Relaxed structures from a DFT study of Pb on Hf's site in HfO2 (P42/nmc)

They can include metastable forms and reference structures, such as a clean host or a free molecule. Learned potentials proposed many of the starting structures, and made any amorphous part.

A periodic cell (Hf19O40Pb), relaxed in r2SCAN:
60
Lattice="3.5764 7.1528 -5.2019 3.5764 7.1528 5.2019 7.1528 -3.5764 -5.2019" pbc="T T T"
O 9.831 2.666 -8.094
O 8.055 4.48 -7.518
Hf 6.263 4.476 -6.504
Hf 9.816 4.463 -6.474
O 6.281 2.696 -5.494
O 9.815 2.664 -5.494
O 6.274 6.259 -5.499
O 9.811 6.269 -5.49
O 13.421 9.829 -5.49
O 8.023 0.895 -4.919
O 4.483 4.464 -4.925
O 8.071 4.467 -4.92
O 11.61 8.045 -4.916
O 8.04 8.054 -4.922
Hf 8.039 -0.899 -3.921
Hf 4.469 2.689 -3.89
Hf 8.049 2.682 -3.9
Hf 4.461 6.247 -3.919
Hf 8.056 6.258 -3.917
Hf 11.618 6.263 -3.887
Hf 8.059 9.842 -3.919
Hf 11.624 9.831 -3.908
O 6.268 -0.879 -2.882
O 2.676 2.674 -2.885
O 6.26 2.708 -2.888
O 9.838 2.66 -2.888
O 6.259 6.165 -2.925
O 9.832 6.241 -2.883
O 6.261 9.926 -2.925
O 9.84 9.852 -2.892
O 4.438 8.042 -2.365
O 8.085 8.046 -2.366
O 4.474 0.908 -2.308
O 8.037 0.921 -2.313
O 4.46 4.446 -2.316
O 8.064 4.445 -2.312
O 11.619 8.038 -2.317
O 8.062 11.65 -2.318
Hf 2.686 0.894 -1.303
Hf 6.257 0.893 -1.303
Hf 6.266 4.445 -1.333
Hf 2.682 4.461 -1.306
Hf 9.843 4.468 -1.301
Pb 6.261 8.044 -1.301
Hf 9.86 8.05 -1.271
Hf 6.259 11.645 -1.328
O 2.668 2.681 -0.296
O 6.256 2.684 -0.288
O 9.863 6.246 -0.289
O 6.265 6.221 -0.24
O 6.26 9.867 -0.24
O 0.901 0.883 0.28
O 4.462 4.472 0.276
O 8.065 4.466 0.289
O 4.382 8.044 0.321
O 8.14 8.045 0.32
Hf 4.477 6.247 1.312
Hf 8.06 6.247 1.312
O 6.271 6.265 2.317
O 4.475 8.033 2.894

A periodic cell (Hf19O40Pb, charge +2), relaxed in r2SCAN:
60
Lattice="3.5764 7.1528 -5.2019 3.5764 7.1528 5.2019 7.1528 -3.5764 -5.2019" pbc="T T T"
O 9.927 2.924 -8.073
O 7.904 4.466 -7.632
Hf 6.137 4.451 -6.558
Hf 9.522 4.489 -6.471
O 6.272 2.685 -5.537
O 6.187 6.212 -5.515
O 9.701 6.306 -5.482
O 13.457 9.814 -5.494
O 9.779 2.684 -5.449
O 8.022 0.945 -5.005
O 4.456 4.388 -5.019
O 8.015 4.483 -4.986
O 7.952 8.064 -4.988
O 11.626 8.089 -4.984
Hf 8.025 -0.818 -4.015
Hf 4.486 6.154 -4.022
Hf 8.043 9.806 -3.952
Hf 4.506 2.64 -3.924
Hf 8.045 2.7 -3.946
Hf 8.116 6.293 -3.93
Hf 11.681 9.904 -3.921
Hf 11.734 6.398 -3.844
O 9.848 9.845 -2.955
O 6.328 -1.157 -2.893
O 6.268 2.706 -2.895
O 9.782 2.683 -2.857
O 9.915 6.276 -2.91
O 6.214 6.398 -2.907
O 6.193 9.696 -2.884
O 2.76 2.651 -2.836
O 8.233 8.042 -2.469
O 4.509 0.783 -2.371
O 8.004 0.84 -2.401
O 4.494 4.53 -2.406
O 8.036 4.577 -2.387
O 11.749 8.102 -2.41
O 7.949 11.584 -2.412
Hf 2.695 0.879 -1.288
Hf 6.253 0.911 -1.308
Hf 2.777 4.498 -1.284
Hf 6.268 4.477 -1.335
Hf 9.825 4.478 -1.34
Pb 6.513 8.025 -1.34
Hf 9.976 8.053 -1.336
Hf 6.172 11.61 -1.313
O 4.416 8.061 -1.031
O 2.635 2.722 -0.293
O 6.222 2.697 -0.32
O 9.946 6.258 -0.33
O 6.272 6.226 -0.194
O 6.232 9.836 -0.191
O 4.444 4.46 0.212
O 8.103 4.474 0.197
O 8.172 8.01 0.257
O 0.957 0.882 0.424
O 4.348 8.068 0.441
Hf 8.033 6.218 1.323
Hf 4.441 6.148 1.351
O 6.219 6.227 2.327
O 4.481 8.027 2.896

A periodic cell (Hf19O40Pb, charge -2), relaxed in r2SCAN:
60
Lattice="3.5764 7.1528 -5.2019 3.5764 7.1528 5.2019 7.1528 -3.5764 -5.2019" pbc="T T T"
O 9.787 2.407 -8.136
O 8.165 4.562 -7.518
Hf 6.35 4.484 -6.455
Hf 9.831 4.5 -6.392
O 6.468 2.668 -5.565
O 9.63 2.69 -5.563
O 6.397 6.297 -5.49
O 9.734 6.325 -5.522
O 13.497 9.715 -5.486
O 8.022 8.147 -4.985
O 8.057 0.848 -4.86
O 4.745 4.437 -4.883
O 8.043 4.512 -4.86
O 11.344 8.086 -4.864
Hf 8.041 -1.008 -3.971
Hf 8.057 6.366 -3.971
Hf 8.048 2.681 -3.899
Hf 4.418 6.199 -3.911
Hf 11.573 6.302 -3.89
Hf 11.624 9.832 -3.908
Hf 8.102 9.887 -3.913
Hf 4.363 2.688 -3.842
O 6.296 -0.616 -2.931
O 6.212 2.675 -2.944
O 9.885 2.689 -2.943
O 9.802 5.981 -2.928
O 6.267 6.092 -2.937
O 6.254 10 -2.936
O 9.885 10.112 -2.937
O 2.587 2.656 -2.823
O 4.177 8.023 -2.539
O 8.345 8.072 -2.538
O 4.433 1.023 -2.321
O 4.403 4.373 -2.29
O 11.509 7.955 -2.315
O 8.12 11.72 -2.289
O 8.063 1.11 -2.236
O 8.037 4.257 -2.237
Hf 9.852 4.38 -1.35
Hf 6.227 4.463 -1.416
Hf 6.296 11.625 -1.413
Hf 2.685 0.892 -1.304
Hf 6.246 0.981 -1.349
Hf 2.596 4.451 -1.254
Pb 6.262 8.046 -1.301
Hf 9.841 8.013 -1.19
O 2.552 2.64 -0.286
O 6.177 2.798 -0.286
O 9.941 6.187 -0.319
O 6.287 5.961 -0.07
O 6.237 10.128 -0.07
O 0.924 0.787 0.216
O 8.33 4.425 0.337
O 4.202 4.501 0.32
O 4.306 8.036 0.328
O 8.214 8.051 0.329
Hf 8.103 6.208 1.31
Hf 4.582 6.249 1.36
O 6.358 6.287 2.379
O 4.512 7.924 2.879

A periodic cell (Hf19O40Pb, charge -3, atomic moments summing to 0.7 μB), relaxed in r2SCAN:
60
Lattice="3.5764 7.1528 -5.2019 3.5764 7.1528 5.2019 7.1528 -3.5764 -5.2019" pbc="T T T"
O 9.802 2.384 -8.143
O 8.176 4.59 -7.5
Hf 6.356 4.486 -6.461
Hf 9.839 4.486 -6.383
O 6.512 2.682 -5.567
O 9.588 2.684 -5.57
O 6.333 6.314 -5.468
O 9.797 6.298 -5.528
O 13.464 9.734 -5.476
O 8.146 8.127 -5.098
O 4.72 4.437 -4.884
O 8.075 0.824 -4.837
O 8.03 4.541 -4.84
O 11.34 8.073 -4.828
Hf 8.112 -1.062 -3.978
Hf 7.991 6.425 -3.98
Hf 8.051 2.683 -3.873
Hf 4.47 6.275 -3.939
Hf 11.532 6.264 -3.891
Hf 8.049 9.816 -3.943
Hf 11.624 9.836 -3.913
Hf 4.337 2.709 -3.827
O 6.193 2.637 -2.958
O 9.909 2.735 -2.96
O 6.35 -0.594 -2.942
O 6.264 5.971 -2.895
O 9.751 5.96 -2.941
O 6.26 10.129 -2.891
O 9.87 10.135 -2.938
O 2.572 2.648 -2.809
O 4.158 8.005 -2.569
O 8.367 8.089 -2.566
O 4.43 0.979 -2.365
O 4.393 4.304 -2.261
O 11.503 7.926 -2.295
O 8.133 11.801 -2.258
O 8.09 1.203 -2.181
O 8.012 4.173 -2.187
Hf 6.262 0.971 -1.359
Hf 9.841 4.394 -1.361
Hf 6.207 4.458 -1.371
Hf 6.318 11.637 -1.369
Hf 2.688 0.894 -1.326
Hf 2.593 4.457 -1.258
Pb 6.258 8.047 -1.349
Hf 9.84 8.034 -1.181
O 2.62 2.628 -0.264
O 6.214 2.786 -0.274
O 9.882 6.22 -0.325
O 6.309 5.994 -0.064
O 6.217 10.103 -0.062
O 0.807 0.812 0.102
O 4.228 4.505 0.32
O 4.322 8.003 0.3
O 8.202 8.09 0.299
O 8.335 4.446 0.369
Hf 8.146 6.252 1.31
Hf 4.612 6.234 1.373
O 6.377 6.297 2.391
O 4.521 7.971 2.836

A periodic cell (Hf19O40Pb, charge -1, atomic moments summing to 0.9 μB), relaxed in r2SCAN:
60
Lattice="3.5764 7.1528 -5.2019 3.5764 7.1528 5.2019 7.1528 -3.5764 -5.2019" pbc="T T T"
O 9.805 2.533 -8.109
O 8.119 4.531 -7.518
Hf 6.312 4.473 -6.478
Hf 9.831 4.486 -6.434
O 6.395 2.671 -5.527
O 9.706 2.688 -5.524
O 6.329 6.284 -5.493
O 9.785 6.294 -5.507
O 13.468 9.761 -5.487
O 8.047 8.1 -4.958
O 8.055 0.861 -4.89
O 4.63 4.444 -4.908
O 8.043 4.499 -4.891
O 11.471 8.072 -4.894
Hf 8.046 -0.962 -3.952
Hf 8.053 6.32 -3.953
Hf 4.41 2.683 -3.86
Hf 8.049 2.679 -3.9
Hf 4.439 6.219 -3.914
Hf 11.589 6.284 -3.888
Hf 11.625 9.833 -3.906
Hf 8.081 9.87 -3.914
O 6.289 -0.733 -2.902
O 2.634 2.679 -2.851
O 6.227 2.676 -2.914
O 9.871 2.688 -2.913
O 6.267 6.129 -2.933
O 9.809 6.098 -2.9
O 6.255 9.963 -2.932
O 9.868 9.986 -2.909
O 4.309 8.029 -2.459
O 8.213 8.065 -2.46
O 4.446 0.956 -2.317
O 8.059 1.034 -2.275
O 8.039 4.332 -2.277
O 4.432 4.424 -2.304
O 11.556 7.986 -2.316
O 8.089 11.672 -2.303
Hf 6.239 4.462 -1.373
Hf 6.283 11.626 -1.373
Hf 2.684 0.891 -1.305
Hf 6.257 0.942 -1.329
Hf 9.841 4.417 -1.329
Hf 2.633 4.464 -1.275
Pb 6.261 8.045 -1.304
Hf 9.844 8.026 -1.233
O 2.62 2.653 -0.29
O 6.208 2.751 -0.286
O 9.89 6.218 -0.303
O 6.279 6.094 -0.149
O 6.244 9.995 -0.148
O 0.898 0.836 0.244
O 8.203 4.441 0.307
O 4.316 4.493 0.294
O 4.343 8.04 0.325
O 8.177 8.05 0.325
Hf 8.085 6.227 1.314
Hf 4.534 6.253 1.342
O 6.311 6.263 2.35
O 4.499 7.988 2.884

A periodic cell (Hf19O40Pb, charge +1, atomic moments summing to 0.9 μB), relaxed in r2SCAN:
60
Lattice="3.5764 7.1528 -5.2019 3.5764 7.1528 5.2019 7.1528 -3.5764 -5.2019" pbc="T T T"
O 9.914 2.909 -8.069
O 7.914 4.493 -7.649
Hf 6.157 4.449 -6.534
Hf 9.511 4.504 -6.47
O 6.321 2.66 -5.573
O 9.733 2.713 -5.462
O 6.202 6.227 -5.507
O 9.667 6.328 -5.492
O 13.502 9.776 -5.491
O 8.043 0.942 -5.003
O 4.559 4.364 -5
O 7.995 4.495 -4.997
O 7.936 8.087 -5.011
O 11.546 8.13 -4.992
O 4.588 8.017 -4.655
Hf 8.043 -0.815 -4.005
Hf 8.035 2.711 -3.955
Hf 4.494 6.121 -4.008
Hf 8.061 9.826 -3.959
Hf 4.466 2.622 -3.92
Hf 8.115 6.311 -3.942
Hf 11.724 6.431 -3.868
Hf 11.691 9.917 -3.918
O 9.855 9.936 -2.983
O 6.331 -1.152 -2.901
O 6.241 2.716 -2.925
O 9.775 2.663 -2.878
O 6.243 6.218 -2.913
O 9.918 6.174 -2.926
O 6.233 9.877 -2.903
O 2.72 2.603 -2.833
O 8.319 8.036 -2.564
O 4.508 0.803 -2.38
O 7.97 0.87 -2.399
O 4.43 4.499 -2.394
O 8.042 4.498 -2.393
O 11.718 8.091 -2.425
O 7.987 11.656 -2.38
Hf 9.808 4.441 -1.357
Hf 6.244 4.506 -1.397
Hf 6.171 11.595 -1.366
Hf 2.703 0.872 -1.293
Hf 6.235 0.948 -1.303
Pb 6.521 8.019 -1.343
Hf 9.962 8.02 -1.327
Hf 2.729 4.506 -1.245
O 4.367 8.113 -0.999
O 10.02 6.225 -0.357
O 2.589 2.704 -0.314
O 6.165 2.744 -0.343
O 6.257 6.114 -0.122
O 6.22 9.947 -0.135
O 4.337 4.473 0.237
O 8.182 4.462 0.188
O 8.247 7.989 0.268
O 4.347 8.079 0.472
Hf 8.033 6.202 1.323
Hf 4.476 6.158 1.38
O 6.253 6.266 2.356
O 4.478 7.943 2.943

A periodic cell (Hf19O40Pb, charge -4), relaxed in r2SCAN:
60
Lattice="3.5764 7.1528 -5.2019 3.5764 7.1528 5.2019 7.1528 -3.5764 -5.2019" pbc="T T T"
O 9.762 2.745 -8.076
O 7.932 4.508 -7.545
Hf 9.801 4.565 -6.659
Hf 6.253 4.491 -6.288
O 9.419 6.379 -5.844
O 6.405 2.567 -5.456
O 9.696 2.814 -5.455
O 6.429 6.379 -5.475
O 13.451 9.614 -5.395
O 11.223 4.735 -5.023
O 11.378 8.051 -4.956
O 8.066 8.291 -5.041
O 7.93 4.508 -4.855
O 8.174 0.873 -4.848
O 4.869 4.421 -4.594
Hf 7.978 -1.078 -4.093
Hf 8.122 6.457 -4.092
Hf 4.451 2.405 -4.022
Hf 8.049 2.691 -3.931
Hf 11.624 9.845 -3.921
Hf 11.9 6.298 -3.778
Hf 4.488 6.174 -3.732
Hf 8.033 9.935 -3.736
O 6.192 -1.061 -3.186
O 9.905 6.437 -3.18
O 6.426 6.122 -2.907
O 9.91 9.786 -2.874
O 6.095 9.991 -2.906
O 9.994 2.595 -2.792
O 6.104 2.789 -2.79
O 2.954 2.891 -2.641
O 4.363 8.029 -2.545
O 8.158 8.082 -2.545
O 4.502 0.779 -2.43
O 7.892 1.116 -2.328
O 8.206 4.267 -2.332
O 11.742 8.023 -2.336
O 4.486 4.931 -1.952
O 8.037 11.181 -1.954
Hf 2.684 0.903 -1.455
Hf 9.872 7.968 -1.459
Hf 6.401 4.529 -1.449
Hf 6.123 11.584 -1.45
Hf 6.182 1.135 -1.224
Hf 9.915 4.251 -1.227
Pb 6.261 8.058 -1.203
Hf 2.695 4.466 -1.086
O 10.257 6.155 -0.639
O 2.521 2.577 -0.271
O 6.219 2.925 -0.192
O 6.19 5.921 0.009
O 6.33 10.197 0.012
O 0.883 0.663 0.159
O 8.289 4.483 0.24
O 8.453 7.801 0.178
O 4.077 4.538 0.609
Hf 4.494 6.554 1.177
Hf 7.774 6.238 1.421
O 5.992 6.065 2.561
O 4.445 8.177 2.771

A periodic cell (Hf19O40Pb, charge +2), relaxed in HSE06:
60
Lattice="3.5764 7.1528 -5.2019 3.5764 7.1528 5.2019 7.1528 -3.5764 -5.2019" pbc="T T T"
O 9.929 2.921 -8.061
O 7.907 4.459 -7.645
Hf 6.139 4.445 -6.557
Hf 9.528 4.49 -6.48
O 6.271 2.686 -5.509
O 6.196 6.211 -5.496
O 9.71 6.303 -5.467
O 13.447 9.814 -5.478
O 9.791 2.686 -5.433
O 8.03 0.947 -5.025
O 4.448 4.39 -5.036
O 8.009 4.481 -5
O 7.959 8.067 -5.002
O 11.634 8.074 -5.003
Hf 8.029 -0.812 -4.019
Hf 4.484 6.152 -4.024
Hf 4.508 2.639 -3.923
Hf 8.04 2.7 -3.943
Hf 8.1 6.289 -3.93
Hf 8.039 9.812 -3.947
Hf 11.678 9.894 -3.923
Hf 11.723 6.384 -3.839
O 6.332 -1.156 -2.881
O 6.269 2.706 -2.87
O 9.907 6.287 -2.892
O 6.2 6.41 -2.885
O 6.186 9.69 -2.865
O 9.847 9.828 -2.929
O 2.755 2.651 -2.822
O 9.781 2.685 -2.84
O 8.219 8.041 -2.472
O 4.511 0.785 -2.387
O 8.007 0.843 -2.42
O 4.493 4.524 -2.424
O 8.031 4.579 -2.405
O 11.751 8.107 -2.427
O 7.95 11.577 -2.429
Hf 2.693 0.88 -1.29
Hf 6.257 0.91 -1.305
Hf 2.775 4.503 -1.29
Hf 6.266 4.482 -1.328
Hf 9.821 4.478 -1.338
Pb 6.521 8.026 -1.333
Hf 9.97 8.055 -1.342
Hf 6.176 11.598 -1.312
O 4.428 8.067 -1.027
O 2.646 2.726 -0.274
O 6.233 2.692 -0.294
O 9.939 6.257 -0.313
O 6.275 6.246 -0.187
O 6.243 9.815 -0.182
O 4.461 4.468 0.195
O 8.088 4.475 0.182
O 8.178 8.012 0.239
O 0.954 0.883 0.398
O 4.343 8.069 0.394
Hf 8.039 6.224 1.319
Hf 4.436 6.16 1.353
O 6.22 6.23 2.342
O 4.476 8.032 2.871

A periodic cell (Hf19O40Pb, charge +1, net moment 1 μB), relaxed in HSE06:
60
Lattice="3.5764 7.1528 -5.2019 3.5764 7.1528 5.2019 7.1528 -3.5764 -5.2019" pbc="T T T"
O 9.919 2.91 -8.054
O 7.917 4.482 -7.664
Hf 6.161 4.446 -6.534
Hf 9.515 4.507 -6.477
O 6.328 2.66 -5.551
O 6.213 6.225 -5.487
O 9.693 6.327 -5.473
O 13.497 9.783 -5.475
O 9.744 2.715 -5.446
O 8.051 0.941 -5.026
O 4.551 4.365 -5.018
O 7.993 4.495 -5.01
O 7.949 8.085 -5.024
O 11.56 8.127 -5.016
O 4.592 8.021 -4.672
Hf 8.046 -0.808 -4.007
Hf 8.026 2.709 -3.956
Hf 4.494 6.119 -4.011
Hf 8.057 9.831 -3.958
Hf 4.459 2.625 -3.911
Hf 8.1 6.306 -3.941
Hf 11.709 6.43 -3.879
Hf 11.69 9.913 -3.918
O 9.854 9.91 -2.958
O 6.332 -1.147 -2.888
O 6.24 2.713 -2.902
O 9.77 2.66 -2.861
O 6.232 6.232 -2.889
O 9.914 6.186 -2.905
O 6.229 9.869 -2.888
O 2.705 2.596 -2.825
O 8.301 8.032 -2.569
O 4.506 0.805 -2.396
O 7.972 0.87 -2.419
O 4.429 4.488 -2.411
O 8.035 4.506 -2.413
O 11.723 8.099 -2.446
O 7.99 11.646 -2.396
Hf 9.801 4.443 -1.36
Hf 6.241 4.508 -1.384
Hf 6.174 11.595 -1.366
Hf 2.698 0.873 -1.294
Hf 6.236 0.949 -1.306
Pb 6.528 8.021 -1.332
Hf 9.96 8.023 -1.337
Hf 2.728 4.512 -1.249
O 4.375 8.103 -0.99
O 2.605 2.707 -0.3
O 6.174 2.738 -0.32
O 10.004 6.227 -0.341
O 6.26 6.135 -0.113
O 6.224 9.936 -0.128
O 4.356 4.481 0.219
O 8.161 4.463 0.171
O 8.248 7.997 0.252
O 4.341 8.08 0.434
Hf 8.037 6.209 1.318
Hf 4.474 6.167 1.385
O 6.257 6.26 2.37
O 4.471 7.929 2.932

A periodic cell (Hf19O40Pb), relaxed in HSE06:
60
Lattice="3.5764 7.1528 -5.2019 3.5764 7.1528 5.2019 7.1528 -3.5764 -5.2019" pbc="T T T"
O 9.836 2.679 -8.075
O 8.053 4.477 -7.536
Hf 6.262 4.47 -6.509
Hf 9.822 4.465 -6.473
O 6.285 2.696 -5.475
O 9.812 2.664 -5.474
O 6.274 6.255 -5.485
O 9.81 6.272 -5.469
O 13.418 9.829 -5.473
O 8.024 0.895 -4.938
O 4.473 4.457 -4.947
O 8.072 4.468 -4.94
O 11.622 8.042 -4.933
O 8.039 8.056 -4.932
Hf 8.046 -0.897 -3.92
Hf 4.471 2.683 -3.889
Hf 8.048 2.682 -3.899
Hf 4.464 6.239 -3.919
Hf 8.05 6.257 -3.915
Hf 11.61 6.262 -3.885
Hf 11.626 9.831 -3.906
Hf 8.056 9.85 -3.918
O 6.275 -0.89 -2.859
O 2.674 2.672 -2.875
O 6.26 2.707 -2.869
O 9.838 2.66 -2.869
O 6.257 6.159 -2.912
O 9.825 6.253 -2.861
O 9.837 9.839 -2.874
O 6.262 9.933 -2.911
O 4.466 8.041 -2.362
O 8.057 8.048 -2.362
O 4.477 0.906 -2.321
O 8.037 0.922 -2.332
O 4.457 4.444 -2.337
O 8.065 4.443 -2.331
O 11.619 8.041 -2.334
O 8.065 11.649 -2.339
Hf 2.685 0.894 -1.304
Hf 6.262 0.894 -1.3
Hf 2.682 4.466 -1.311
Hf 6.264 4.452 -1.336
Hf 9.839 4.467 -1.298
Pb 6.262 8.043 -1.303
Hf 9.852 8.047 -1.269
Hf 6.26 11.638 -1.332
O 2.671 2.685 -0.282
O 6.258 2.684 -0.27
O 9.864 6.242 -0.267
O 6.264 6.248 -0.243
O 6.258 9.839 -0.244
O 0.904 0.881 0.27
O 4.471 4.48 0.254
O 8.052 4.469 0.27
O 4.374 8.047 0.305
O 8.147 8.043 0.307
Hf 8.068 6.25 1.314
Hf 4.475 6.254 1.314
O 6.274 6.267 2.327
O 4.47 8.034 2.88

A periodic cell (Hf19O40Pb, charge -1, net moment 1 μB), relaxed in HSE06:
60
Lattice="3.5764 7.1528 -5.2019 3.5764 7.1528 5.2019 7.1528 -3.5764 -5.2019" pbc="T T T"
O 9.807 2.541 -8.091
O 8.118 4.53 -7.535
Hf 6.307 4.472 -6.479
Hf 9.835 4.485 -6.439
O 6.385 2.67 -5.509
O 9.715 2.69 -5.506
O 6.324 6.282 -5.474
O 9.783 6.291 -5.488
O 13.468 9.763 -5.47
O 8.048 8.097 -4.971
O 8.055 0.863 -4.911
O 4.621 4.443 -4.926
O 8.043 4.496 -4.911
O 11.48 8.07 -4.912
Hf 8.049 -0.956 -3.947
Hf 4.416 2.68 -3.864
Hf 8.048 2.679 -3.9
Hf 4.444 6.221 -3.912
Hf 8.048 6.314 -3.947
Hf 11.591 6.281 -3.889
Hf 11.625 9.833 -3.905
Hf 8.076 9.868 -3.911
O 6.289 -0.742 -2.884
O 6.229 2.677 -2.894
O 9.868 2.689 -2.893
O 6.265 6.13 -2.912
O 9.808 6.107 -2.882
O 6.255 9.963 -2.912
O 9.866 9.978 -2.891
O 2.637 2.68 -2.838
O 4.338 8.028 -2.458
O 8.185 8.065 -2.458
O 4.447 0.951 -2.335
O 8.061 1.024 -2.294
O 8.039 4.341 -2.295
O 4.436 4.421 -2.321
O 11.557 7.987 -2.333
O 8.086 11.673 -2.32
Hf 6.242 4.466 -1.369
Hf 6.281 11.623 -1.369
Hf 2.684 0.891 -1.305
Hf 6.258 0.936 -1.329
Hf 9.841 4.422 -1.329
Hf 2.638 4.465 -1.276
Pb 6.261 8.046 -1.307
Hf 9.84 8.027 -1.237
O 2.625 2.654 -0.272
O 6.208 2.749 -0.269
O 9.892 6.221 -0.286
O 6.279 6.122 -0.15
O 6.244 9.968 -0.149
O 0.898 0.84 0.231
O 8.194 4.443 0.288
O 4.325 4.494 0.275
O 4.345 8.04 0.304
O 8.176 8.049 0.304
Hf 8.084 6.231 1.312
Hf 4.528 6.256 1.339
O 6.308 6.262 2.363
O 4.498 7.992 2.866

A periodic cell (Hf19O40Pb, charge -2), relaxed in HSE06:
60
Lattice="3.5764 7.1528 -5.2019 3.5764 7.1528 5.2019 7.1528 -3.5764 -5.2019" pbc="T T T"
O 9.786 2.417 -8.118
O 8.168 4.56 -7.532
Hf 6.347 4.482 -6.455
Hf 9.839 4.5 -6.394
O 6.461 2.664 -5.549
O 9.638 2.695 -5.546
O 6.389 6.299 -5.472
O 9.741 6.32 -5.503
O 13.496 9.712 -5.472
O 8.027 8.146 -5.004
O 8.052 0.846 -4.878
O 4.736 4.437 -4.901
O 8.046 4.513 -4.879
O 11.354 8.089 -4.882
Hf 8.042 -1.011 -3.971
Hf 8.055 6.369 -3.97
Hf 8.049 2.68 -3.899
Hf 4.417 6.203 -3.911
Hf 11.575 6.304 -3.888
Hf 11.625 9.832 -3.907
Hf 8.103 9.885 -3.912
Hf 4.361 2.687 -3.841
O 6.297 -0.626 -2.911
O 6.211 2.68 -2.926
O 9.887 2.685 -2.925
O 9.8 5.991 -2.908
O 6.266 6.098 -2.923
O 6.255 9.994 -2.923
O 9.888 10.102 -2.919
O 2.589 2.659 -2.805
O 4.195 8.019 -2.544
O 8.327 8.076 -2.544
O 4.431 1.015 -2.338
O 8.067 1.101 -2.251
O 8.032 4.265 -2.253
O 4.407 4.38 -2.308
O 11.506 7.957 -2.33
O 8.115 11.714 -2.307
Hf 6.248 0.977 -1.352
Hf 9.851 4.382 -1.352
Hf 6.226 4.47 -1.414
Hf 6.297 11.617 -1.412
Hf 2.684 0.892 -1.305
Hf 2.598 4.453 -1.253
Pb 6.262 8.046 -1.305
Hf 9.834 8.012 -1.192
O 2.56 2.637 -0.268
O 6.179 2.8 -0.271
O 9.935 6.192 -0.301
O 6.29 5.981 -0.064
O 6.233 10.109 -0.063
O 0.92 0.789 0.197
O 8.32 4.423 0.319
O 4.21 4.501 0.3
O 4.314 8.039 0.314
O 8.207 8.05 0.315
Hf 8.1 6.207 1.311
Hf 4.584 6.25 1.361
O 6.356 6.283 2.396
O 4.514 7.931 2.861

A periodic cell (Hf19O40Pb, charge -3, net moment 1 μB), relaxed in HSE06:
60
Lattice="3.5764 7.1528 -5.2019 3.5764 7.1528 5.2019 7.1528 -3.5764 -5.2019" pbc="T T T"
O 9.804 2.396 -8.125
O 8.176 4.583 -7.516
Hf 6.353 4.479 -6.462
Hf 9.838 4.488 -6.382
O 6.504 2.676 -5.548
O 9.597 2.691 -5.55
O 6.322 6.316 -5.453
O 9.803 6.296 -5.511
O 13.465 9.737 -5.458
O 8.143 8.122 -5.117
O 8.074 0.819 -4.855
O 4.711 4.437 -4.898
O 8.03 4.547 -4.858
O 11.354 8.077 -4.849
Hf 8.117 -1.065 -3.978
Hf 7.985 6.429 -3.978
Hf 8.051 2.683 -3.87
Hf 4.472 6.281 -3.943
Hf 11.535 6.267 -3.894
Hf 8.046 9.81 -3.946
Hf 11.624 9.837 -3.909
Hf 4.334 2.709 -3.825
O 6.352 -0.605 -2.928
O 6.191 2.64 -2.941
O 9.911 2.732 -2.942
O 6.261 5.979 -2.883
O 9.749 5.971 -2.927
O 6.261 10.121 -2.881
O 9.869 10.124 -2.922
O 2.572 2.654 -2.791
O 4.171 8.002 -2.573
O 8.355 8.092 -2.571
O 4.427 0.973 -2.384
O 4.397 4.308 -2.271
O 11.502 7.934 -2.311
O 8.128 11.796 -2.268
O 8.097 1.194 -2.197
O 8.005 4.182 -2.203
Hf 6.265 0.968 -1.365
Hf 9.837 4.397 -1.367
Hf 6.206 4.46 -1.365
Hf 6.32 11.634 -1.363
Hf 2.687 0.894 -1.333
Hf 2.596 4.464 -1.259
Pb 6.261 8.047 -1.348
Hf 9.84 8.032 -1.18
O 6.213 2.783 -0.256
O 9.878 6.222 -0.309
O 2.63 2.626 -0.25
O 6.312 6.012 -0.059
O 6.214 10.084 -0.057
O 0.809 0.817 0.084
O 8.321 4.442 0.349
O 4.236 4.506 0.305
O 4.329 8.004 0.285
O 8.196 8.09 0.285
Hf 8.145 6.25 1.307
Hf 4.615 6.233 1.375
O 6.378 6.292 2.409
O 4.524 7.975 2.817

A periodic cell (Hf19O40Pb, charge +1, net moment 1 μB), relaxed in HSE06:
60
Lattice="3.5764 7.1528 -5.2019 3.5764 7.1528 5.2019 7.1528 -3.5764 -5.2019" pbc="T T T"
O 9.822 2.703 -8.076
O 8.041 4.47 -7.582
Hf 6.273 4.456 -6.52
Hf 9.795 4.462 -6.543
O 6.278 2.699 -5.46
O 9.871 2.698 -5.457
O 6.229 6.217 -5.472
O 9.835 6.249 -5.47
O 13.392 9.864 -5.469
O 4.367 4.42 -4.953
O 8.072 4.454 -4.984
O 8.039 8.016 -4.965
O 8.058 0.91 -4.948
O 11.627 8.088 -4.941
Hf 8.064 -0.891 -3.914
Hf 4.488 2.667 -3.871
Hf 8.059 2.691 -3.899
Hf 4.464 6.222 -3.917
Hf 8.088 6.219 -3.931
Hf 8.079 9.798 -3.943
Hf 11.625 9.899 -3.934
Hf 11.656 6.383 -3.836
O 6.264 -0.909 -2.869
O 9.832 2.628 -2.851
O 6.267 2.719 -2.857
O 6.285 6.187 -2.908
O 9.852 6.231 -2.862
O 9.849 9.847 -2.873
O 6.296 9.903 -2.889
O 2.704 2.696 -2.838
O 8.078 4.451 -2.362
O 8.123 8.036 -2.407
O 4.48 0.899 -2.349
O 8.03 0.885 -2.341
O 4.473 4.491 -2.342
O 4.46 8.045 -2.345
O 11.642 8.024 -2.341
O 8.065 11.67 -2.338
Pb 6.321 8.042 -1.404
Hf 2.681 0.87 -1.286
Hf 6.261 0.879 -1.305
Hf 2.714 4.467 -1.286
Hf 6.279 4.469 -1.337
Hf 9.865 4.49 -1.319
Hf 9.883 8.057 -1.262
Hf 6.244 11.647 -1.315
O 2.679 2.674 -0.266
O 6.247 2.678 -0.278
O 9.885 6.253 -0.261
O 6.149 6.31 -0.225
O 6.12 9.768 -0.214
O 7.983 4.528 0.227
O 0.918 0.88 0.284
O 4.473 4.441 0.255
O 8.136 8.057 0.261
O 4.322 8.06 0.358
Hf 8.07 6.291 1.308
Hf 4.496 6.148 1.368
O 6.293 6.256 2.345
O 4.487 8.012 2.885
